Relaxed structures: CaF2

In CaF2, a fraction x of the F atoms was replaced by H. Every composition used one cell of 12 atoms with 8 of these sites, and the atoms and the lattice relaxed.

CaF2 (Fm-3m), relaxed in HSE06 (VASP):
{"group": "Fm-3m", "cell": {"a": 5.478}, "sites": [["Ca", "4a", 0, 0, 0], ["F", "8c", 0.25, 0.25, 0.25]]}

CaF2 (Fm-3m), relaxed in TM (VASP):
{"group": "Fm-3m", "cell": {"a": 5.446}, "sites": [["Ca", "4a", 0, 0, 0], ["F", "8c", 0.25, 0.25, 0.25]]}

CaF2 (Fm-3m), relaxed in PBEsol+D3 (SIESTA):
{"group": "Fm-3m", "cell": {"a": 5.411}, "sites": [["Ca", "4a", 0, 0, 0], ["F", "8c", 0.25, 0.25, 0.25]]}

Ca4H3F5 (P-43m), relaxed in PBEsol (GPAW):
{"group": "P-43m", "cell": {"a": 5.407}, "sites": [["Ca", "4e", 0.2498, 0.2498, 0.7502], ["F", "1a", 0, 0, 0], ["F", "1b", 0.5, 0.5, 0.5], ["F", "3d", 0, 0, 0.5], ["H", "3c", 0, 0.5, 0.5]]}

Ca4H3F5 (P-43m), relaxed in TM (VASP):
{"group": "P-43m", "cell": {"a": 5.431}, "sites": [["Ca", "4e", 0.2501, 0.2501, 0.7499], ["F", "1a", 0, 0, 0], ["F", "1b", 0.5, 0.5, 0.5], ["F", "3d", 0, 0, 0.5], ["H", "3c", 0, 0.5, 0.5]]}

Ca4H3F5 (P-43m), relaxed in PBEsol+D3 (SIESTA):
{"group": "P-43m", "cell": {"a": 5.385}, "sites": [["Ca", "4e", 0.25, 0.25, 0.75], ["F", "1a", 0, 0, 0], ["F", "1b", 0.5, 0.5, 0.5], ["F", "3d", 0, 0, 0.5], ["H", "3c", 0, 0.5, 0.5]]}

CaHF (F-43m), relaxed in HSE06 (VASP):
{"group": "F-43m", "cell": {"a": 5.454}, "sites": [["Ca", "4a", 0, 0, 0], ["F", "4c", 0.25, 0.25, 0.25], ["H", "4d", 0.25, 0.25, 0.75]]}

CaHF (F-43m), relaxed in r2SCAN (VASP):
{"group": "F-43m", "cell": {"a": 5.435}, "sites": [["Ca", "4a", 0, 0, 0], ["F", "4c", 0.25, 0.25, 0.25], ["H", "4d", 0.25, 0.25, 0.75]]}

CaHF (F-43m), relaxed in LDA (VASP):
{"group": "F-43m", "cell": {"a": 5.316}, "sites": [["Ca", "4a", 0, 0, 0], ["F", "4c", 0.25, 0.25, 0.25], ["H", "4d", 0.25, 0.25, 0.75]]}

CaHF (F-43m), relaxed in TM (VASP):
{"group": "F-43m", "cell": {"a": 5.425}, "sites": [["Ca", "4a", 0, 0, 0], ["F", "4c", 0.25, 0.25, 0.25], ["H", "4d", 0.25, 0.25, 0.75]]}

CaHF (F-43m), relaxed in PBEsol+D3 (SIESTA):
{"group": "F-43m", "cell": {"a": 5.373}, "sites": [["Ca", "4a", 0, 0, 0], ["F", "4c", 0.25, 0.25, 0.25], ["H", "4d", 0.25, 0.25, 0.75]]}

Ca4H7F (P-43m), relaxed in PBEsol (GPAW):
{"group": "P-43m", "cell": {"a": 5.379}, "sites": [["Ca", "4e", 0.2507, 0.2507, 0.2507], ["F", "1b", 0.5, 0.5, 0.5], ["H", "1a", 0, 0, 0], ["H", "3c", 0, 0.5, 0.5], ["H", "3d", 0, 0, 0.5]]}

Ca4H7F (P-43m), relaxed in TM (VASP):
{"group": "P-43m", "cell": {"a": 5.394}, "sites": [["Ca", "4e", 0.2501, 0.2501, 0.2501], ["F", "1b", 0.5, 0.5, 0.5], ["H", "1a", 0, 0, 0], ["H", "3c", 0, 0.5, 0.5], ["H", "3d", 0, 0, 0.5]]}

Ca4H7F (P-43m), relaxed in PBEsol+D3 (SIESTA):
{"group": "P-43m", "cell": {"a": 5.34}, "sites": [["Ca", "4e", 0.2503, 0.2503, 0.2503], ["F", "1b", 0.5, 0.5, 0.5], ["H", "1a", 0, 0, 0], ["H", "3c", 0, 0.5, 0.5], ["H", "3d", 0, 0, 0.5]]}

CaH2 (Fm-3m), relaxed in HSE06 (VASP):
{"group": "Fm-3m", "cell": {"a": 5.426}, "sites": [["Ca", "4a", 0, 0, 0], ["H", "8c", 0.25, 0.25, 0.25]]}

CaH2 (Fm-3m), relaxed in PBEsol (GPAW):
{"group": "Fm-3m", "cell": {"a": 5.369}, "sites": [["Ca", "4a", 0, 0, 0], ["H", "8c", 0.25, 0.25, 0.25]]}

CaH2 (Fm-3m), relaxed in LDA (VASP):
{"group": "Fm-3m", "cell": {"a": 5.303}, "sites": [["Ca", "4a", 0, 0, 0], ["H", "8c", 0.25, 0.25, 0.25]]}

CaH2 (Fm-3m), relaxed in TM (VASP):
{"group": "Fm-3m", "cell": {"a": 5.387}, "sites": [["Ca", "4a", 0, 0, 0], ["H", "8c", 0.25, 0.25, 0.25]]}

CaH2 (Fm-3m), relaxed in PBEsol+D3 (SIESTA):
{"group": "Fm-3m", "cell": {"a": 5.324}, "sites": [["Ca", "4a", 0, 0, 0], ["H", "8c", 0.25, 0.25, 0.25]]}
